Relaxed structures: Zr2TiCu

Films of Zr2TiCu with (110) faces were cut to different thicknesses. Each has the bulk's composition, and bare surfaces. The in-plane lattice was held at the bulk's, and all atoms relaxed.

Zr2TiCu (P4/mmm), relaxed in r2SCAN+D3(BJ)-ATM:
{"group": "P4/mmm", "cell": {"a": 3.084, "c": 7.775}, "sites": [["Cu", "1d", 0.5, 0.5, 0.5], ["Ti", "1c", 0.5, 0.5, 0], ["Zr", "2g", 0, 0, 0.2662]]}

The (110) surface of Zr2TiCu (P4/mmm), 4.3 Å film, relaxed in r2SCAN:
8
Lattice="7.8037 0 0 0 4.3813 0 0 0 15.165" pbc="T T F"
Zr 2.043 2.191 6.472
Zr 5.76 2.191 6.472
Ti 0 0 6.781
Cu 3.902 0 6.858
Cu 3.902 2.191 8.307
Ti 0 2.191 8.384
Zr 2.043 0 8.693
Zr 5.76 0 8.693

The (110) surface of Zr2TiCu (P4/mmm), 4.3 Å film, relaxed in PBEsol:
8
Lattice="7.7279 0 0 0 4.3299 0 0 0 15.165" pbc="T T F"
Zr 2.019 2.165 6.476
Zr 5.709 2.165 6.476
Ti 0 0 6.784
Cu 3.864 0 6.853
Cu 3.864 2.165 8.312
Ti 0 2.165 8.381
Zr 2.019 0 8.689
Zr 5.709 0 8.689

The (110) surface of Zr2TiCu (P4/mmm), 4.3 Å film, relaxed in r2SCAN+D3(BJ)-ATM:
8
Lattice="7.7761 0 0 0 4.3613 0 0 0 15.165" pbc="T T F"
Zr 2.038 2.181 6.467
Zr 5.738 2.181 6.467
Ti 0 0 6.78
Cu 3.888 0 6.855
Cu 3.888 2.181 8.31
Ti 0 2.181 8.385
Zr 2.038 0 8.698
Zr 5.738 0 8.698

The (110) surface of Zr2TiCu (P4/mmm), 6.5 Å film, relaxed in r2SCAN:
12
Lattice="7.8037 0 0 0 4.3813 0 0 0 17.3301" pbc="T T F"
Zr 2.093 2.191 6.456
Zr 5.711 2.191 6.456
Cu 3.902 0 6.632
Ti 0 0 6.808
Zr 2.135 0 8.665
Zr 5.669 0 8.665
Ti 0 2.191 8.665
Cu 3.902 2.191 8.665
Ti 0 0 10.522
Cu 3.902 0 10.698
Zr 2.093 2.191 10.874
Zr 5.711 2.191 10.874

The (110) surface of Zr2TiCu (P4/mmm), 6.5 Å film, relaxed in PBEsol:
12
Lattice="7.7279 0 0 0 4.3299 0 0 0 17.3301" pbc="T T F"
Zr 2.062 2.165 6.479
Zr 5.666 2.165 6.479
Cu 3.864 0 6.647
Ti 0 0 6.824
Zr 2.11 0 8.665
Zr 5.617 0 8.665
Ti 0 2.165 8.665
Cu 3.864 2.165 8.665
Ti 0 0 10.506
Cu 3.864 0 10.684
Zr 2.062 2.165 10.852
Zr 5.666 2.165 10.852

The (110) surface of Zr2TiCu (P4/mmm), 6.5 Å film, relaxed in r2SCAN+D3(BJ)-ATM:
12
Lattice="7.7761 0 0 0 4.3613 0 0 0 17.3301" pbc="T T F"
Zr 2.084 2.181 6.451
Zr 5.693 2.181 6.451
Cu 3.888 0 6.634
Ti 0 0 6.806
Zr 2.126 0 8.665
Zr 5.65 0 8.665
Ti 0 2.181 8.665
Cu 3.888 2.181 8.665
Ti 0 0 10.524
Cu 3.888 0 10.696
Zr 2.084 2.181 10.879
Zr 5.693 2.181 10.879

The (110) surface of Zr2TiCu (P4/mmm), 8.7 Å film, relaxed in r2SCAN:
16
Lattice="7.8037 0 0 0 4.3813 0 0 0 19.4951" pbc="T T F"
Zr 1.995 2.191 6.402
Zr 5.809 2.191 6.402
Cu 3.902 0 6.624
Ti 0 0 6.816
Cu 3.902 2.191 8.28
Zr 2.123 0 8.649
Zr 5.68 0 8.649
Ti 0 2.191 8.641
Zr 2.123 2.191 10.846
Zr 5.68 2.191 10.846
Ti 0 0 10.854
Cu 3.902 0 11.215
Ti 0 2.191 12.68
Cu 3.902 2.191 12.871
Zr 1.995 0 13.093
Zr 5.809 0 13.093

The (110) surface of Zr2TiCu (P4/mmm), 8.7 Å film, relaxed in PBEsol:
16
Lattice="7.7279 0 0 0 4.3299 0 0 0 19.4951" pbc="T T F"
Zr 2.051 2.165 6.448
Zr 5.676 2.165 6.448
Cu 3.864 0 6.674
Ti 0 0 6.789
Cu 3.864 2.165 8.429
Ti 0 2.165 8.594
Zr 2.058 0 8.66
Zr 5.67 0 8.66
Zr 2.058 2.165 10.835
Zr 5.67 2.165 10.835
Ti 0 0 10.901
Cu 3.864 0 11.066
Ti 0 2.165 12.707
Cu 3.864 2.165 12.821
Zr 2.051 0 13.047
Zr 5.676 0 13.047

The (110) surface of Zr2TiCu (P4/mmm), 8.7 Å film, relaxed in r2SCAN+D3(BJ)-ATM:
16
Lattice="7.7761 0 0 0 4.3613 0 0 0 19.4951" pbc="T T F"
Zr 1.998 2.181 6.406
Zr 5.778 2.181 6.406
Cu 3.888 0 6.631
Ti 0 0 6.816
Cu 3.888 2.181 8.305
Ti 0 2.181 8.64
Zr 2.113 0 8.655
Zr 5.663 0 8.655
Zr 2.113 2.181 10.841
Zr 5.663 2.181 10.841
Ti 0 0 10.855
Cu 3.888 0 11.191
Ti 0 2.181 12.679
Cu 3.888 2.181 12.864
Zr 1.998 0 13.089
Zr 5.778 0 13.089

The (110) surface of Zr2TiCu (P4/mmm), 10.8 Å film, relaxed in r2SCAN:
20
Lattice="7.8037 0 0 0 4.3813 0 0 0 21.6602" pbc="T T F"
Zr 2.068 2.191 6.411
Zr 5.736 2.191 6.411
Cu 3.902 0 6.641
Ti 0 0 6.744
Cu 3.902 2.191 8.427
Zr 2.086 0 8.648
Zr 5.717 0 8.648
Ti 0 2.191 8.585
Ti 0 0 10.83
Cu 3.902 0 10.83
Zr 2.081 2.191 10.83
Zr 5.722 2.191 10.83
Zr 2.086 0 13.012
Zr 5.717 0 13.012
Ti 0 2.191 13.076
Cu 3.902 2.191 13.234
Ti 0 0 14.916
Cu 3.902 0 15.019
Zr 2.068 2.191 15.249
Zr 5.736 2.191 15.249

The (110) surface of Zr2TiCu (P4/mmm), 10.8 Å film, relaxed in PBEsol:
20
Lattice="7.7279 0 0 0 4.3299 0 0 0 21.6602" pbc="T T F"
Zr 2.051 2.165 6.465
Zr 5.677 2.165 6.465
Cu 3.864 0 6.679
Ti 0 0 6.792
Cu 3.864 2.165 8.497
Ti 0 2.165 8.616
Zr 2.061 0 8.673
Zr 5.666 0 8.673
Ti 0 0 10.83
Cu 3.864 0 10.83
Zr 2.049 2.165 10.83
Zr 5.679 2.165 10.83
Zr 2.061 0 12.987
Zr 5.666 0 12.987
Ti 0 2.165 13.045
Cu 3.864 2.165 13.163
Ti 0 0 14.868
Cu 3.864 0 14.981
Zr 2.051 2.165 15.195
Zr 5.677 2.165 15.195

The (110) surface of Zr2TiCu (P4/mmm), 10.8 Å film, relaxed in r2SCAN+D3(BJ)-ATM:
20
Lattice="7.7761 0 0 0 4.3613 0 0 0 21.6602" pbc="T T F"
Zr 2.06 2.181 6.417
Zr 5.716 2.181 6.417
Cu 3.888 0 6.653
Ti 0 0 6.755
Cu 3.888 2.181 8.443
Ti 0 2.181 8.595
Zr 2.079 0 8.658
Zr 5.697 0 8.658
Ti 0 0 10.83
Cu 3.888 0 10.83
Zr 2.073 2.181 10.83
Zr 5.703 2.181 10.83
Zr 2.079 0 13.002
Zr 5.697 0 13.002
Ti 0 2.181 13.065
Cu 3.888 2.181 13.218
Ti 0 0 14.905
Cu 3.888 0 15.008
Zr 2.06 2.181 15.244
Zr 5.716 2.181 15.244
